Computed properties of Al4S2Se3Te (Pm)

Al4S2Se3Te was modelled from In4S2Se3Te (Pm; itself made from In2Se3 by substitution) by replacing In by Al.

The geometry is from rev-vdW-DF2 (VASP, 450 eV cutoff) under symmetry constraints. Single-point runs followed with the hybrid HSE06+D3(BJ) (VASP). Values from r2SCAN+D3(BJ) (VASP) follow a separate relaxation.

Computing times, on virtual CPUs of a shared Intel Xeon server
Method | k-points | One run
rev-vdW-DF2 (VASP) | 5×8×3 | 3.2 min on 1 CPU
r2SCAN+D3(BJ) (VASP) | 5×8×3 | 2.7 min on 2 CPUs
mTASK (VASP) | 5×8×3 | 4.5 min on 1 CPU
HSE06+D3(BJ) (VASP) | 6×8×4 | 12 min on 16 CPUs
One run is the wall time to compute the 10-atom cell from scratch, at fixed geometry with those k-points, plus any analysis of its bands, orbitals and charges, which differs between methods. HSE06+D3(BJ) (VASP) takes its exact exchange from every second k-point along each axis.

Spin-orbit coupling is left out of the properties listed below, though the crystal holds Te. The formation energy's elemental references include the S8 molecule. Optical values are for the mean permittivity over polarisations, from direct transitions, broadened by 0.1 eV or more, and lack excitons, local fields and phonons. They have a k-mesh of their own (8×12×4), which can leave them a few per cent off. For HSE06+D3(BJ) they come from the transitions of rev-vdW-DF2, all moved by the difference between the direct gaps, which can jump by a few tenths of an eV where that gap changes its k-point or its bands. The onset of absorption is not the band gap. In tests on known crystals, it was typically 23% too low in PBEsol and 8% too low in r2SCAN, but 9% too high with the hybrid HSE06.

{"space_group": "Pm (No. 6)", "abc_angstrom": [6.49, 3.675, 9.503], "angles": [90, 92.18, 90], "sites": [["S", "1b", 0.4248, 0.5, 0.0275], ["S", "1b", 0.1681, 0.5, 0.3116], ["Se", "1a", 0.3511, 0, 0.6907], ["Se", "1a", 0.6586, 0, 0.3323], ["Se", "1b", 0.8885, 0.5, 0.6513], ["Al", "1a", 0.3322, 0, 0.1874], ["Al", "1a", 0.7099, 0, 0.7563], ["Al", "1b", 0.8402, 0.5, 0.2151], ["Al", "1b", 0.2033, 0.5, 0.8307], ["Te", "1a", 0.9232, 0, 0.9972]]}

Property | Method and value
Band gap (eV) | rev-vdW-DF2 gives 0.09, HSE06+D3(BJ) gives 0.65, r2SCAN+D3(BJ) gives 0.44
Formation energy (eV/atom) | rev-vdW-DF2 gives −0.838, r2SCAN+D3(BJ) gives −0.923
Volume per atom (Å³) | rev-vdW-DF2 gives 22.65, r2SCAN+D3(BJ) gives 22.40
Onset of strong absorption (10 per μm), in eV | rev-vdW-DF2 gives 2.56, HSE06+D3(BJ) gives 2.94, r2SCAN+D3(BJ) gives 3.06

mTASK in the program VASP disagrees on the band gap, giving 1.20 eV.